Relaxed structures: C14H16N2O6

Hydrostatic pressure was applied to C14H16N2O6. The atoms and the lattice relaxed at each pressure.

C14H16N2O6 (P-1), relaxed in r2SCAN+D3(BJ) (our DFT code):
{"group": "P-1", "cell": {"a": 4.081, "b": 8.744, "c": 9.433, "alpha": 101.06, "beta": 100.59, "gamma": 92.92}, "sites": [["C", "2i", 0.0075, 0.929, 0.7328], ["C", "2i", 0.0378, 0.9139, 0.2101], ["C", "2i", 0.1181, 0.3233, 0.9682], ["C", "2i", 0.2278, 0.8283, 0.7942], ["C", "2i", 0.255, 0.6084, 0.3639], ["C", "2i", 0.2786, 0.8647, 0.3153], ["C", "2i", 0.3782, 0.9936, 0.4342], ["H", "2i", 0.0062, 0.4166, 0.6912], ["H", "2i", 0.1392, 0.6495, 0.0315], ["H", "2i", 0.214, 0.2193, 0.4704], ["H", "2i", 0.2268, 0.3852, 0.8955], ["H", "2i", 0.2669, 0.3543, 0.0794], ["H", "2i", 0.2709, 0.6466, 0.4825], ["H", "2i", 0.3814, 0.8794, 0.9034], ["H", "2i", 0.3858, 0.5039, 0.3411], ["N", "2i", 0.2027, 0.1144, 0.4025], ["O", "2i", 0.1335, 0.1583, 0.9228], ["O", "2i", 0.2527, 0.6924, 0.7321], ["O", "2i", 0.4197, 0.7259, 0.3055]]}

C14H16N2O6 (P-1), relaxed in rVV10 (our DFT code):
{"group": "P-1", "cell": {"a": 4.079, "b": 8.785, "c": 9.418, "alpha": 101.29, "beta": 100.32, "gamma": 92.43}, "sites": [["C", "2i", 0.0093, 0.9281, 0.7342], ["C", "2i", 0.037, 0.9139, 0.2088], ["C", "2i", 0.1254, 0.3259, 0.9698], ["C", "2i", 0.2314, 0.8273, 0.7959], ["C", "2i", 0.2515, 0.6053, 0.3628], ["C", "2i", 0.2774, 0.8643, 0.3147], ["C", "2i", 0.3777, 0.9937, 0.434], ["H", "2i", 0.0101, 0.4188, 0.6937], ["H", "2i", 0.1323, 0.6435, 0.0299], ["H", "2i", 0.2148, 0.2214, 0.4702], ["H", "2i", 0.2382, 0.3841, 0.895], ["H", "2i", 0.2646, 0.6431, 0.4824], ["H", "2i", 0.2754, 0.3567, 0.0816], ["H", "2i", 0.3852, 0.8782, 0.9057], ["H", "2i", 0.3853, 0.5006, 0.3391], ["N", "2i", 0.2015, 0.1154, 0.402], ["O", "2i", 0.1346, 0.1586, 0.9256], ["O", "2i", 0.2586, 0.6901, 0.7329], ["O", "2i", 0.4206, 0.724, 0.305]]}

C14H16N2O6 (P-1), relaxed in r2SCAN+D3(BJ)-ATM (our DFT code):
{"group": "P-1", "cell": {"a": 4.098, "b": 8.763, "c": 9.479, "alpha": 101.07, "beta": 100.84, "gamma": 92.82}, "sites": [["C", "2i", 0.0078, 0.9293, 0.7321], ["C", "2i", 0.038, 0.914, 0.211], ["C", "2i", 0.1142, 0.3222, 0.9677], ["C", "2i", 0.2279, 0.8287, 0.7934], ["C", "2i", 0.2563, 0.6092, 0.3641], ["C", "2i", 0.2787, 0.865, 0.3158], ["C", "2i", 0.3781, 0.9936, 0.4344], ["H", "2i", 0.0043, 0.4157, 0.6908], ["H", "2i", 0.1429, 0.6519, 0.0321], ["H", "2i", 0.2133, 0.2186, 0.4705], ["H", "2i", 0.2204, 0.3852, 0.8959], ["H", "2i", 0.263, 0.353, 0.0786], ["H", "2i", 0.2729, 0.6473, 0.4822], ["H", "2i", 0.3815, 0.8797, 0.9023], ["H", "2i", 0.3867, 0.5049, 0.3414], ["N", "2i", 0.2023, 0.114, 0.4028], ["O", "2i", 0.133, 0.1579, 0.9216], ["O", "2i", 0.2524, 0.6931, 0.7316], ["O", "2i", 0.4197, 0.7265, 0.3061]]}

C14H16N2O6 (P-1), relaxed in SCAN+rVV10 (VASP):
{"group": "P-1", "cell": {"a": 3.988, "b": 8.698, "c": 9.31, "alpha": 101.01, "beta": 99.69, "gamma": 93.34}, "sites": [["C", "2i", 0.009, 0.9306, 0.7358], ["C", "2i", 0.037, 0.9113, 0.2083], ["C", "2i", 0.1191, 0.3291, 0.9705], ["C", "2i", 0.232, 0.831, 0.7984], ["C", "2i", 0.2519, 0.6032, 0.3623], ["C", "2i", 0.2786, 0.863, 0.3147], ["C", "2i", 0.3781, 0.9932, 0.4336], ["H", "2i", 0.0134, 0.4219, 0.6941], ["H", "2i", 0.1453, 0.6455, 0.0294], ["H", "2i", 0.2148, 0.2208, 0.4684], ["H", "2i", 0.2316, 0.3914, 0.8962], ["H", "2i", 0.2633, 0.6396, 0.4825], ["H", "2i", 0.2683, 0.3607, 0.0828], ["H", "2i", 0.3871, 0.8822, 0.9082], ["H", "2i", 0.3872, 0.4989, 0.3377], ["N", "2i", 0.2021, 0.1144, 0.4007], ["O", "2i", 0.1374, 0.1632, 0.9248], ["O", "2i", 0.2582, 0.6937, 0.7356], ["O", "2i", 0.4239, 0.724, 0.3059]]}

C14H16N2O6 (P-1), relaxed in HSE06+D3(BJ) (our DFT code):
{"group": "P-1", "cell": {"a": 4.172, "b": 8.81, "c": 9.592, "alpha": 101.72, "beta": 102.1, "gamma": 91.62}, "sites": [["C", "2i", 0.0095, 0.9296, 0.7301], ["C", "2i", 0.0357, 0.9147, 0.2127], ["C", "2i", 0.1187, 0.3197, 0.9657], ["C", "2i", 0.2295, 0.8285, 0.7911], ["C", "2i", 0.2597, 0.6125, 0.3637], ["C", "2i", 0.277, 0.8654, 0.3171], ["C", "2i", 0.377, 0.9935, 0.4346], ["H", "2i", 0.0019, 0.5878, 0.3088], ["H", "2i", 0.133, 0.6506, 0.0348], ["H", "2i", 0.2135, 0.2176, 0.4712], ["H", "2i", 0.2233, 0.3815, 0.896], ["H", "2i", 0.267, 0.35, 0.0764], ["H", "2i", 0.2786, 0.6507, 0.4811], ["H", "2i", 0.3834, 0.8793, 0.8995], ["H", "2i", 0.3887, 0.5077, 0.3416], ["N", "2i", 0.2013, 0.1132, 0.4036], ["O", "2i", 0.133, 0.157, 0.9193], ["O", "2i", 0.2534, 0.6937, 0.7302], ["O", "2i", 0.4145, 0.7268, 0.3074]]}

C14H16N2O6 (P-1), at 2 GPa, relaxed in r2SCAN+D3(BJ) (our DFT code):
{"group": "P-1", "cell": {"a": 3.891, "b": 8.496, "c": 9.091, "alpha": 99.16, "beta": 97.94, "gamma": 93.47}, "sites": [["C", "2i", 0.0102, 0.9276, 0.7396], ["C", "2i", 0.0341, 0.9105, 0.2093], ["C", "2i", 0.12, 0.3338, 0.9611], ["C", "2i", 0.2303, 0.5988, 0.3766], ["C", "2i", 0.2379, 0.8272, 0.8067], ["C", "2i", 0.2758, 0.8606, 0.3184], ["C", "2i", 0.3776, 0.9937, 0.4335], ["H", "2i", 0.0424, 0.4146, 0.6724], ["H", "2i", 0.1503, 0.6405, 0.0391], ["H", "2i", 0.2192, 0.227, 0.4603], ["H", "2i", 0.2386, 0.3972, 0.8832], ["H", "2i", 0.2554, 0.6311, 0.4991], ["H", "2i", 0.2649, 0.3667, 0.074], ["H", "2i", 0.3458, 0.4876, 0.345], ["H", "2i", 0.3895, 0.8816, 0.9157], ["N", "2i", 0.2014, 0.1179, 0.3965], ["O", "2i", 0.1441, 0.1654, 0.9212], ["O", "2i", 0.2718, 0.6879, 0.7491], ["O", "2i", 0.4189, 0.7181, 0.3148]]}

C14H16N2O6 (P-1), at 2 GPa, relaxed in rVV10 (our DFT code):
{"group": "P-1", "cell": {"a": 3.904, "b": 8.566, "c": 9.115, "alpha": 99.56, "beta": 97.92, "gamma": 93.01}, "sites": [["C", "2i", 0.0118, 0.9274, 0.7403], ["C", "2i", 0.0333, 0.9105, 0.2084], ["C", "2i", 0.1251, 0.3353, 0.9632], ["C", "2i", 0.2282, 0.5972, 0.375], ["C", "2i", 0.2396, 0.8268, 0.8072], ["C", "2i", 0.2751, 0.8606, 0.3177], ["C", "2i", 0.3773, 0.9937, 0.4334], ["H", "2i", 0.0441, 0.416, 0.6761], ["H", "2i", 0.1455, 0.6374, 0.0368], ["H", "2i", 0.2178, 0.2276, 0.4614], ["H", "2i", 0.245, 0.3959, 0.884], ["H", "2i", 0.2501, 0.6299, 0.4981], ["H", "2i", 0.272, 0.368, 0.0765], ["H", "2i", 0.3478, 0.4864, 0.3434], ["H", "2i", 0.3916, 0.8804, 0.917], ["N", "2i", 0.2006, 0.1182, 0.3964], ["O", "2i", 0.1459, 0.1654, 0.9236], ["O", "2i", 0.2745, 0.6867, 0.7482], ["O", "2i", 0.4201, 0.717, 0.3139]]}

C14H16N2O6 (P-1), at 2 GPa, relaxed in HSE06+D3(BJ) (our DFT code):
{"group": "P-1", "cell": {"a": 3.93, "b": 8.542, "c": 9.189, "alpha": 99.94, "beta": 98.95, "gamma": 92.58}, "sites": [["C", "2i", 0.012, 0.9284, 0.7379], ["C", "2i", 0.0322, 0.9109, 0.2102], ["C", "2i", 0.1205, 0.3314, 0.9612], ["C", "2i", 0.2354, 0.6024, 0.3745], ["C", "2i", 0.2384, 0.8269, 0.8042], ["C", "2i", 0.2754, 0.8611, 0.3185], ["C", "2i", 0.3765, 0.9934, 0.4335], ["H", "2i", 0.0361, 0.4121, 0.6747], ["H", "2i", 0.1466, 0.641, 0.0388], ["H", "2i", 0.2151, 0.2249, 0.4623], ["H", "2i", 0.2348, 0.3942, 0.8851], ["H", "2i", 0.2623, 0.6355, 0.4962], ["H", "2i", 0.2672, 0.3645, 0.0736], ["H", "2i", 0.3519, 0.4911, 0.3445], ["H", "2i", 0.3905, 0.8804, 0.9133], ["N", "2i", 0.2006, 0.1167, 0.3972], ["O", "2i", 0.1431, 0.1649, 0.9203], ["O", "2i", 0.2699, 0.6886, 0.7466], ["O", "2i", 0.4156, 0.7185, 0.3141]]}

C14H16N2O6 (P-1), at 4 GPa, relaxed in r2SCAN+D3(BJ) (our DFT code):
{"group": "P-1", "cell": {"a": 3.801, "b": 8.326, "c": 8.913, "alpha": 97.98, "beta": 96.58, "gamma": 93.72}, "sites": [["C", "2i", 0.012, 0.9251, 0.7425], ["C", "2i", 0.0315, 0.9101, 0.2093], ["C", "2i", 0.1195, 0.3387, 0.9565], ["C", "2i", 0.217, 0.5941, 0.3846], ["C", "2i", 0.2438, 0.8246, 0.8126], ["C", "2i", 0.2749, 0.8593, 0.3197], ["C", "2i", 0.3774, 0.9944, 0.4332], ["H", "2i", 0.0608, 0.4134, 0.6615], ["H", "2i", 0.1586, 0.6385, 0.0444], ["H", "2i", 0.2209, 0.2325, 0.456], ["H", "2i", 0.2422, 0.4045, 0.8761], ["H", "2i", 0.2471, 0.6246, 0.5089], ["H", "2i", 0.2605, 0.3723, 0.0707], ["H", "2i", 0.3244, 0.4791, 0.35], ["H", "2i", 0.3925, 0.881, 0.9218], ["N", "2i", 0.2, 0.121, 0.394], ["O", "2i", 0.1521, 0.168, 0.9192], ["O", "2i", 0.2853, 0.6832, 0.7573], ["O", "2i", 0.4177, 0.7137, 0.3191]]}

C14H16N2O6 (P-1), at 4 GPa, relaxed in HSE06+D3(BJ) (our DFT code):
{"group": "P-1", "cell": {"a": 3.826, "b": 8.346, "c": 8.96, "alpha": 98.46, "beta": 97.23, "gamma": 93.06}, "sites": [["C", "2i", 0.0142, 0.9257, 0.7412], ["C", "2i", 0.0295, 0.9101, 0.21], ["C", "2i", 0.121, 0.3371, 0.9564], ["C", "2i", 0.2204, 0.5963, 0.3832], ["C", "2i", 0.2453, 0.8241, 0.811], ["C", "2i", 0.274, 0.8592, 0.3201], ["C", "2i", 0.3762, 0.994, 0.4331], ["H", "2i", 0.0566, 0.4121, 0.663], ["H", "2i", 0.1541, 0.6374, 0.044], ["H", "2i", 0.2172, 0.2308, 0.4574], ["H", "2i", 0.2409, 0.4023, 0.8769], ["H", "2i", 0.2504, 0.6268, 0.5071], ["H", "2i", 0.2639, 0.3709, 0.0702], ["H", "2i", 0.3282, 0.4811, 0.3494], ["H", "2i", 0.3951, 0.8799, 0.9201], ["N", "2i", 0.1987, 0.12, 0.3945], ["O", "2i", 0.1509, 0.1678, 0.9187], ["O", "2i", 0.285, 0.6836, 0.756], ["O", "2i", 0.4147, 0.7138, 0.3192]]}

C14H16N2O6 (P-1), at 8 GPa, relaxed in r2SCAN+D3(BJ)-ATM (our DFT code):
{"group": "P-1", "cell": {"a": 3.676, "b": 8.148, "c": 8.741, "alpha": 97.65, "beta": 95.15, "gamma": 94.06}, "sites": [["C", "2i", 0.0132, 0.9211, 0.7447], ["C", "2i", 0.0299, 0.9107, 0.2072], ["C", "2i", 0.1196, 0.3434, 0.9553], ["C", "2i", 0.2101, 0.5911, 0.3906], ["C", "2i", 0.2496, 0.8205, 0.817], ["C", "2i", 0.2742, 0.8583, 0.3186], ["C", "2i", 0.3771, 0.9954, 0.4327], ["H", "2i", 0.076, 0.4137, 0.6519], ["H", "2i", 0.1683, 0.6364, 0.0449], ["H", "2i", 0.2205, 0.2387, 0.4562], ["H", "2i", 0.2452, 0.4102, 0.8715], ["H", "2i", 0.248, 0.623, 0.5165], ["H", "2i", 0.2611, 0.3799, 0.0702], ["H", "2i", 0.3123, 0.4723, 0.3539], ["H", "2i", 0.3955, 0.8794, 0.9271], ["N", "2i", 0.1989, 0.1253, 0.3935], ["O", "2i", 0.1597, 0.1695, 0.9204], ["O", "2i", 0.299, 0.6766, 0.7626], ["O", "2i", 0.4186, 0.7099, 0.3187]]}

C14H16N2O6 (P-1), at 8 GPa, relaxed in SCAN+rVV10 (VASP):
{"group": "P-1", "cell": {"a": 3.645, "b": 8.145, "c": 8.677, "alpha": 97.84, "beta": 94.81, "gamma": 94.21}, "sites": [["C", "2i", 0.0138, 0.9223, 0.7458], ["C", "2i", 0.0289, 0.9094, 0.2065], ["C", "2i", 0.1243, 0.3462, 0.9568], ["C", "2i", 0.2079, 0.5893, 0.3897], ["C", "2i", 0.2504, 0.8227, 0.8185], ["C", "2i", 0.2741, 0.858, 0.318], ["C", "2i", 0.3772, 0.9953, 0.4324], ["H", "2i", 0.0805, 0.4148, 0.653], ["H", "2i", 0.1668, 0.6345, 0.0434], ["H", "2i", 0.2212, 0.2393, 0.4567], ["H", "2i", 0.2458, 0.6209, 0.5168], ["H", "2i", 0.2516, 0.4124, 0.8716], ["H", "2i", 0.2663, 0.3826, 0.0727], ["H", "2i", 0.3109, 0.4705, 0.351], ["H", "2i", 0.397, 0.881, 0.9295], ["N", "2i", 0.1982, 0.1253, 0.3935], ["O", "2i", 0.1638, 0.1719, 0.9213], ["O", "2i", 0.3001, 0.678, 0.7626], ["O", "2i", 0.4199, 0.7096, 0.3185]]}

C14H16N2O6 (P-1), at 8 GPa, relaxed in HSE06+D3(BJ) (our DFT code):
{"group": "P-1", "cell": {"a": 3.682, "b": 8.14, "c": 8.747, "alpha": 97.81, "beta": 95.45, "gamma": 93.57}, "sites": [["C", "2i", 0.0146, 0.9213, 0.7444], ["C", "2i", 0.028, 0.9109, 0.2078], ["C", "2i", 0.1215, 0.3424, 0.9544], ["C", "2i", 0.2109, 0.5923, 0.3903], ["C", "2i", 0.2513, 0.8196, 0.8165], ["C", "2i", 0.2734, 0.8583, 0.3192], ["C", "2i", 0.3764, 0.9953, 0.4325], ["H", "2i", 0.0755, 0.4122, 0.6516], ["H", "2i", 0.1646, 0.6348, 0.0452], ["H", "2i", 0.2187, 0.2381, 0.4561], ["H", "2i", 0.2459, 0.4089, 0.8709], ["H", "2i", 0.2496, 0.623, 0.5162], ["H", "2i", 0.2641, 0.3792, 0.0691], ["H", "2i", 0.3119, 0.4729, 0.3537], ["H", "2i", 0.3981, 0.8781, 0.9265], ["N", "2i", 0.1988, 0.125, 0.393], ["O", "2i", 0.1583, 0.1696, 0.9199], ["O", "2i", 0.2982, 0.676, 0.7628], ["O", "2i", 0.4157, 0.7096, 0.3195]]}
